Relaxed structures: HfTiO4

In HfTiO4, one Hf atom in 5 was replaced by Zr, Nb or In. All runs used one cell of 30 atoms, in which the atoms and the lattice relaxed.

Zr substituting for Hf in HfTiO4 (I-4m2), 1 in 5, relaxed in PBEsol (VASP):
{"group": "I-4", "cell": {"a": 8.676, "c": 10.049}, "sites": [["Hf", "8g", 0.0994, 0.1999, 0.7497], ["O", "4e", 0, 0, 0.1963], ["O", "4f", 0, 0.5, 0.0348], ["O", "8g", 0.0989, 0.2004, 0.5372], ["O", "8g", 0.1004, 0.7008, 0.3056], ["O", "8g", 0.1004, 0.1995, 0.962], ["O", "8g", 0.1007, 0.7006, 0.6969], ["Ti", "2a", 0, 0, 0], ["Ti", "8g", 0.0998, 0.7, 0.5007], ["Zr", "2c", 0, 0.5, 0.25]]}

Nb substituting for Hf in HfTiO4 (I-4m2), 1 in 5, spin-polarized, relaxed in PBEsol (VASP):
{"group": "I-4", "cell": {"a": 8.68, "c": 9.951}, "sites": [["Hf", "8g", 0.1011, 0.1994, 0.7505], ["Nb", "2c", 0, 0.5, 0.25], ["O", "4e", 0, 0, 0.1979], ["O", "4f", 0, 0.5, 0.0453], ["O", "8g", 0.0963, 0.6952, 0.297], ["O", "8g", 0.0989, 0.7002, 0.6977], ["O", "8g", 0.0992, 0.2018, 0.9638], ["O", "8g", 0.1033, 0.1987, 0.539], ["Ti", "2a", 0, 0, 0], ["Ti", "8g", 0.1021, 0.7009, 0.5013]]}

In substituting for Hf in HfTiO4 (I-4m2), 1 in 5, relaxed in PBEsol (VASP):
{"group": "I-4", "cell": {"a": 8.68, "c": 10.105}, "sites": [["Hf", "8g", 0.101, 0.1995, 0.7499], ["In", "2c", 0, 0.5, 0.25], ["O", "4e", 0, 0, 0.1954], ["O", "4f", 0, 0.5, 0.0206], ["O", "8g", 0.0977, 0.2003, 0.5352], ["O", "8g", 0.1009, 0.7022, 0.6978], ["O", "8g", 0.1012, 0.7033, 0.3104], ["O", "8g", 0.1013, 0.1983, 0.9627], ["Ti", "2a", 0, 0, 0], ["Ti", "8g", 0.0976, 0.6992, 0.5017]]}
